Relaxed structures: V4AuC2S

Films of V4AuC2S with (11-20) faces were cut to different thicknesses. Each has the bulk's composition, and bare surfaces. Indices refer to the conventional cell of the ordered crystal (P-6m2). The in-plane lattice was held at the bulk's, and all atoms relaxed.

V4AuC2S (P-6m2), relaxed in r2SCAN+D3(BJ)-ATM:
{"group": "P-6m2", "cell": {"a": 3.031, "c": 11.768}, "sites": [["Au", "1e", "2/3", "1/3", 0], ["C", "2h", "1/3", "2/3", 0.2678], ["S", "1b", 0, 0, 0.5], ["V", "2g", 0, 0, 0.186], ["V", "2i", "2/3", "1/3", 0.3615]]}

The (11-20) surface of V4AuC2S (P-6m2), 4.5 Å film, relaxed in r2SCAN:
24
Lattice="11.7887 0 0 0 5.2684 0 0 0 15.9977" pbc="T T F"
S 5.894 1.228 5.962
Au 0 2.332 6.36
C 3.211 4.408 6.558
C 8.578 4.408 6.558
V 4.371 2.839 6.764
V 7.418 2.839 6.764
V 1.994 0.619 6.853
V 9.795 0.619 6.853
V 4.293 0.124 7.999
V 7.496 0.124 7.999
C 3.187 1.795 7.999
C 8.601 1.795 7.999
V 2.197 3.528 7.999
V 9.591 3.528 7.999
S 5.894 3.852 7.999
Au 0 4.622 7.999
V 1.994 0.619 9.145
V 9.795 0.619 9.145
V 4.371 2.839 9.233
V 7.418 2.839 9.233
C 3.211 4.408 9.44
C 8.578 4.408 9.44
Au 0 2.332 9.638
S 5.894 1.228 10.036

The (11-20) surface of V4AuC2S (P-6m2), 4.5 Å film, relaxed in PBEsol:
24
Lattice="11.8237 0 0 0 5.194 0 0 0 15.9977" pbc="T T F"
S 5.912 1.083 6.073
Au 0 2.321 6.496
C 3.263 4.362 6.555
C 8.56 4.362 6.555
V 4.386 2.774 6.712
V 7.438 2.774 6.712
V 2.06 0.656 6.859
V 9.764 0.656 6.859
V 4.388 0.111 7.999
V 7.436 0.111 7.999
C 3.262 1.781 7.999
C 8.561 1.781 7.999
V 2.236 3.519 7.999
V 9.588 3.519 7.999
S 5.912 3.665 7.999
Au 0 4.669 7.999
V 2.06 0.656 9.139
V 9.764 0.656 9.139
V 4.386 2.774 9.286
V 7.438 2.774 9.286
C 3.263 4.362 9.443
C 8.56 4.362 9.443
Au 0 2.321 9.502
S 5.912 1.083 9.925

The (11-20) surface of V4AuC2S (P-6m2), 4.5 Å film, relaxed in r2SCAN+D3(BJ)-ATM:
24
Lattice="11.7682 0 0 0 5.2493 0 0 0 15.9977" pbc="T T F"
S 5.884 1.203 5.974
Au 0 2.335 6.369
C 3.207 4.393 6.555
C 8.561 4.393 6.555
V 4.362 2.825 6.756
V 7.406 2.825 6.756
V 1.995 0.625 6.851
V 9.773 0.625 6.851
V 4.297 0.122 7.999
V 7.471 0.122 7.999
C 3.189 1.788 7.999
C 8.579 1.788 7.999
V 2.193 3.518 7.999
V 9.575 3.518 7.999
S 5.884 3.818 7.999
Au 0 4.623 7.999
V 1.995 0.625 9.147
V 9.773 0.625 9.147
V 4.362 2.825 9.242
V 7.406 2.825 9.242
C 3.207 4.393 9.442
C 8.561 4.393 9.442
Au 0 2.335 9.629
S 5.884 1.203 10.024

The (11-20) surface of V4AuC2S (P-6m2), 6.0 Å film, relaxed in r2SCAN:
32
Lattice="11.7887 0 0 0 5.2684 0 0 0 17.4966" pbc="T T F"
S 5.894 1.092 5.991
C 3.194 4.319 6.445
C 8.595 4.319 6.445
Au 0 2.433 6.518
V 2.157 0.616 6.726
V 9.632 0.616 6.726
V 4.298 2.744 6.698
V 7.491 2.744 6.698
V 4.306 0.073 7.903
V 7.482 0.073 7.903
C 3.209 1.831 7.987
C 8.579 1.831 7.987
V 2.222 3.612 8.041
S 5.894 3.604 8.014
V 9.567 3.612 8.041
Au 0 5.118 8.023
V 2.222 0.978 9.456
S 5.894 0.97 9.483
V 9.567 0.978 9.456
Au 0 2.483 9.473
C 3.209 4.465 9.51
C 8.579 4.465 9.51
V 4.306 2.707 9.593
V 7.482 2.707 9.593
V 4.298 0.11 10.799
V 7.491 0.11 10.799
V 2.157 3.25 10.771
V 9.632 3.25 10.771
Au 0 5.067 10.978
C 3.194 1.684 11.052
C 8.595 1.684 11.052
S 5.894 3.726 11.505

The (11-20) surface of V4AuC2S (P-6m2), 6.0 Å film, relaxed in PBEsol:
32
Lattice="11.8237 0 0 0 5.194 0 0 0 17.4966" pbc="T T F"
S 5.912 1.023 6.056
C 3.221 4.285 6.482
C 8.602 4.285 6.482
V 2.181 0.647 6.726
V 9.643 0.647 6.726
Au 0 2.471 6.674
V 4.317 2.689 6.697
V 7.507 2.689 6.697
Au 0 5.1 7.936
V 4.348 0.052 7.964
V 7.475 0.052 7.964
C 3.227 1.778 7.999
C 8.597 1.778 7.999
V 2.227 3.536 8.037
S 5.912 3.522 8.002
V 9.597 3.536 8.037
V 2.227 0.939 9.46
S 5.912 0.925 9.495
V 9.597 0.939 9.46
V 4.348 2.649 9.532
V 7.475 2.649 9.532
C 3.227 4.375 9.498
C 8.597 4.375 9.498
Au 0 2.503 9.561
V 4.317 0.092 10.8
V 7.507 0.092 10.8
V 2.181 3.244 10.77
V 9.643 3.244 10.77
Au 0 5.068 10.822
C 3.221 1.688 11.014
C 8.602 1.688 11.014
S 5.912 3.62 11.44

The (11-20) surface of V4AuC2S (P-6m2), 6.0 Å film, relaxed in r2SCAN+D3(BJ)-ATM:
32
Lattice="11.7682 0 0 0 5.2493 0 0 0 17.4966" pbc="T T F"
S 5.884 1.077 6.001
C 3.187 4.309 6.447
C 8.581 4.309 6.447
Au 0 2.441 6.525
V 2.149 0.621 6.724
V 9.62 0.621 6.724
V 4.289 2.731 6.695
V 7.479 2.731 6.695
V 4.303 0.069 7.913
V 7.465 0.069 7.913
C 3.203 1.819 7.988
C 8.565 1.819 7.988
V 2.216 3.595 8.039
S 5.884 3.585 8.012
V 9.552 3.595 8.039
Au 0 5.103 8.026
V 2.216 0.97 9.458
S 5.884 0.96 9.484
V 9.552 0.97 9.458
Au 0 2.478 9.471
C 3.203 4.444 9.509
C 8.565 4.444 9.509
V 4.303 2.694 9.584
V 7.465 2.694 9.584
V 4.289 0.107 10.802
V 7.479 0.107 10.802
V 2.149 3.246 10.772
V 9.62 3.246 10.772
C 3.187 1.684 11.05
C 8.581 1.684 11.05
Au 0 5.066 10.971
S 5.884 3.701 11.496

The (11-20) surface of V4AuC2S (P-6m2), 7.5 Å film, relaxed in r2SCAN:
40
Lattice="11.7887 0 0 0 5.2684 0 0 0 18.9954" pbc="T T F"
S 5.894 1.091 5.977
Au 0 2.468 6.424
C 3.12 4.336 6.462
C 8.669 4.336 6.462
V 4.241 2.744 6.65
V 7.548 2.744 6.65
V 2.074 0.623 6.715
V 9.715 0.623 6.715
V 4.283 0.057 7.905
V 7.506 0.057 7.905
S 5.894 3.586 7.887
C 3.179 1.8 7.961
C 8.61 1.8 7.961
V 2.2 3.578 8.081
V 9.589 3.578 8.081
Au 0 5.092 8.101
V 2.273 0.925 9.498
S 5.894 0.927 9.498
V 9.516 0.925 9.498
Au 0 2.491 9.498
V 4.319 2.68 9.498
V 7.47 2.68 9.498
C 3.273 4.468 9.498
C 8.516 4.468 9.498
V 2.2 3.578 10.914
V 9.589 3.578 10.914
Au 0 5.092 10.894
C 3.179 1.8 11.035
C 8.61 1.8 11.035
V 4.283 0.057 11.09
V 7.506 0.057 11.09
S 5.894 3.586 11.108
V 2.074 0.623 12.281
V 9.715 0.623 12.281
V 4.241 2.744 12.346
V 7.548 2.744 12.346
C 3.12 4.336 12.533
C 8.669 4.336 12.533
Au 0 2.468 12.571
S 5.894 1.091 13.018

The (11-20) surface of V4AuC2S (P-6m2), 7.5 Å film, relaxed in PBEsol:
40
Lattice="11.8237 0 0 0 5.194 0 0 0 18.9954" pbc="T T F"
S 5.912 1.042 6.058
Au 0 2.506 6.531
C 3.148 4.306 6.503
C 8.676 4.306 6.503
V 4.28 2.714 6.685
V 7.543 2.714 6.685
V 2.044 0.627 6.768
V 9.779 0.627 6.768
V 4.326 0.059 7.938
V 7.497 0.059 7.938
S 5.912 3.522 7.922
C 3.197 1.758 7.969
C 8.627 1.758 7.969
V 2.214 3.515 8.085
V 9.61 3.515 8.085
Au 0 5.021 8.118
V 2.265 0.892 9.498
S 5.912 0.894 9.498
V 9.559 0.892 9.498
Au 0 2.461 9.498
V 4.333 2.609 9.498
V 7.491 2.609 9.498
C 3.29 4.387 9.498
C 8.533 4.387 9.498
V 2.214 3.515 10.911
V 9.61 3.515 10.911
Au 0 5.021 10.878
C 3.197 1.758 11.027
C 8.627 1.758 11.027
V 4.326 0.059 11.057
V 7.497 0.059 11.057
S 5.912 3.522 11.074
V 2.044 0.627 12.228
V 9.779 0.627 12.228
V 4.28 2.714 12.31
V 7.543 2.714 12.31
Au 0 2.506 12.464
C 3.148 4.306 12.492
C 8.676 4.306 12.492
S 5.912 1.042 12.938

The (11-20) surface of V4AuC2S (P-6m2), 7.5 Å film, relaxed in r2SCAN+D3(BJ)-ATM:
40
Lattice="11.7682 0 0 0 5.2493 0 0 0 18.9954" pbc="T T F"
S 5.884 1.079 5.987
Au 0 2.484 6.435
C 3.112 4.324 6.469
C 8.656 4.324 6.469
V 2.062 0.626 6.721
V 9.706 0.626 6.721
V 4.235 2.733 6.654
V 7.533 2.733 6.654
V 4.281 0.056 7.911
V 7.488 0.056 7.911
S 5.884 3.569 7.893
C 3.174 1.79 7.963
C 8.594 1.79 7.963
V 2.194 3.562 8.085
V 9.574 3.562 8.085
Au 0 5.071 8.108
V 2.264 0.92 9.498
S 5.884 0.918 9.498
V 9.504 0.92 9.498
Au 0 2.48 9.498
V 4.314 2.665 9.498
V 7.454 2.665 9.498
C 3.267 4.449 9.498
C 8.501 4.449 9.498
V 2.194 3.562 10.91
V 9.574 3.562 10.91
Au 0 5.071 10.888
C 3.174 1.79 11.033
C 8.594 1.79 11.033
V 4.281 0.056 11.085
V 7.488 0.056 11.085
S 5.884 3.569 11.102
V 2.062 0.626 12.274
V 9.706 0.626 12.274
V 4.235 2.733 12.342
V 7.533 2.733 12.342
C 3.112 4.324 12.527
C 8.656 4.324 12.527
Au 0 2.484 12.561
S 5.884 1.079 13.008
